Orthorhombic CoNi5Si3 from first principles

This crystal was derived from Pd2Si (P-62m) by replacing 83.3% of the Pd by Ni in an ordered pattern, then replacing Pd by Co.

Method
Our DFT code relaxed the cell in r2SCAN, with our DFT code's soft PAW datasets, plane waves to 500 eV, Gaussian smearing of 0.1 eV. That geometry also served for the hybrid HSE06 (our DFT code). A copy was also relaxed with PBEsol (our DFT code).

Computing times, on virtual CPUs of a shared AMD EPYC server
Method | k-points | One run
r2SCAN (our DFT code) | 6×6×11 | 84 s on 1 CPU
r2SCAN (VASP) | 6×6×11 | not given
PBEsol (our DFT code) | 6×6×11 | 58 s on 1 CPU
OFR2 (VASP) | 6×6×11 | not given
r2SCAN+rVV10 (our DFT code) | 6×6×11 | 65 s on 1 CPU
HSE06 (our DFT code) | 6×6×10 | 84 s on 6 CPUs
One run is the wall time to compute the 9-atom cell from scratch, at fixed geometry with those k-points, plus any analysis of its bands, orbitals and charges, which differs between methods.

The properties listed below are for a state with no moment on Co or Ni. HSE06 tends to make a metal's bands too wide and its moments too large, so a GGA is often nearer to measurement. The density of states is a broadened average over interpolated bands, and can be 20% or more from the value at the Fermi level itself.

Structure
data_CoNi5Si3
_symmetry_space_group_name_H-M 'Amm2'
_symmetry_Int_Tables_number 38
_cell_length_a 2.685
_cell_length_b 11.102
_cell_length_c 6.414
_cell_angle_alpha 90
_cell_angle_beta 90
_cell_angle_gamma 90
loop_
_atom_site_label
_atom_site_fract_x
_atom_site_fract_y
_atom_site_fract_z
Si1 0 0 0.0041
Si2 0.5 0.1651 0.498
Ni1 0 0.1899 0.1845
Ni2 0 0 0.6297
Ni3 0.5 0.3557 0.3559
Co1 0.5 0 0.2894

Stability
At 0 K, the machine-learned potential MACE-MPA-0 finds no imaginary vibration in a supercell of 36 atoms.

Properties
Property | Method and value
Formation energy (eV/atom) | r2SCAN gives −0.472, PBEsol gives −0.591
Volume per atom (Å³) | r2SCAN gives 10.62, PBEsol gives 10.59
Density of states at E_F (states/eV per atom) | r2SCAN gives 0.42, HSE06 gives 0.22, PBEsol gives 0.50

It has no band gap in r2SCAN, and the states at the Fermi level are mainly Ni d and Co d. It has none in HSE06 either. The tight-binding model GFN1-xTB has no result, as it relaxes the crystal to another structure.